Relaxed structures: PdTe2

Films of PdTe2 with (001) faces were cut to different thicknesses. Each has the bulk's composition, and bare surfaces. The in-plane lattice was held at the bulk's, and all atoms relaxed.

PdTe2 (Pa-3), relaxed in PBE:
{"group": "Pa-3", "cell": {"a": 6.69}, "sites": [["Pd", "4b", 0, 0, 0.5], ["Te", "8c", 0.1286, 0.1286, 0.1286]]}

The (001) surface of PdTe2 (Pa-3), 6.8 Å film, relaxed in PBE:
12
Lattice="6.6897 0 0 0 6.6897 0 0 0 18.1177" pbc="T T F"
Te 4.259 0.906 6.471
Te 5.776 4.251 6.471
Pd 3.406 3.299 7.429
Pd 6.628 6.644 7.429
Te 0.815 2.485 7.906
Te 2.53 5.83 7.906
Te 4.16 2.485 10.212
Te 5.875 5.83 10.212
Pd 0.061 3.299 10.689
Pd 3.284 6.644 10.689
Te 0.914 0.906 11.647
Te 2.431 4.251 11.647

The (001) surface of PdTe2 (Pa-3), 10.2 Å film, relaxed in PBE:
18
Lattice="6.6897 0 0 0 6.6897 0 0 0 21.5028" pbc="T T F"
Te 4.202 0.945 6.483
Te 5.833 4.29 6.483
Pd 6.609 0.022 7.416
Pd 3.426 3.367 7.416
Te 0.832 2.535 7.987
Te 2.513 5.88 7.987
Te 4.195 2.489 9.971
Te 5.839 5.834 9.971
Pd 3.345 0 10.751
Pd 0 3.345 10.751
Te 0.85 0.856 11.532
Te 2.495 4.201 11.532
Te 4.177 0.81 13.516
Te 5.858 4.155 13.516
Pd 3.264 3.323 14.087
Pd 0.081 6.668 14.087
Te 0.857 2.399 15.019
Te 2.488 5.744 15.019

The (001) surface of PdTe2 (Pa-3), 13.5 Å film, relaxed in PBE:
24
Lattice="6.6897 0 0 0 6.6897 0 0 0 24.8878" pbc="T T F"
Te 4.248 0.952 6.494
Te 5.786 4.297 6.494
Pd 6.623 0.017 7.452
Pd 3.412 3.362 7.452
Te 0.822 2.541 8.002
Te 2.523 5.886 8.002
Te 4.172 2.442 9.987
Te 5.863 5.787 9.987
Pd 0.013 3.271 10.695
Pd 3.332 6.616 10.695
Te 0.866 0.811 11.609
Te 2.479 4.156 11.609
Te 4.211 0.811 13.279
Te 5.824 4.156 13.279
Pd 3.358 3.271 14.192
Pd 6.676 6.616 14.192
Te 0.827 2.442 14.9
Te 2.518 5.787 14.9
Te 4.167 2.541 16.886
Te 5.868 5.886 16.886
Pd 3.278 0.017 17.436
Pd 0.067 3.362 17.436
Te 0.903 0.952 18.394
Te 2.442 4.297 18.394

The (001) surface of PdTe2 (Pa-3), 16.9 Å film, relaxed in PBE:
30
Lattice="6.6897 0 0 0 6.6897 0 0 0 28.2729" pbc="T T F"
Te 4.26 0.969 6.498
Te 5.775 4.314 6.498
Pd 6.637 0.017 7.486
Pd 3.398 3.362 7.486
Te 0.81 2.551 8.005
Te 2.535 5.896 8.005
Te 4.185 2.445 10.013
Te 5.849 5.79 10.013
Pd 0.017 3.276 10.713
Pd 3.328 6.621 10.713
Te 0.862 0.827 11.608
Te 2.483 4.171 11.608
Te 4.19 0.868 13.251
Te 5.844 4.213 13.251
Pd 0 0 14.136
Pd 3.345 3.345 14.136
Te 0.845 2.476 15.022
Te 2.5 5.821 15.022
Te 4.207 2.518 16.665
Te 5.828 5.863 16.665
Pd 3.362 0.069 17.56
Pd 6.672 3.414 17.56
Te 0.84 0.9 18.26
Te 2.504 4.245 18.26
Te 4.155 0.793 20.268
Te 5.88 4.138 20.268
Pd 3.292 3.327 20.787
Pd 0.053 6.672 20.787
Te 0.915 2.376 21.775
Te 2.43 5.721 21.775
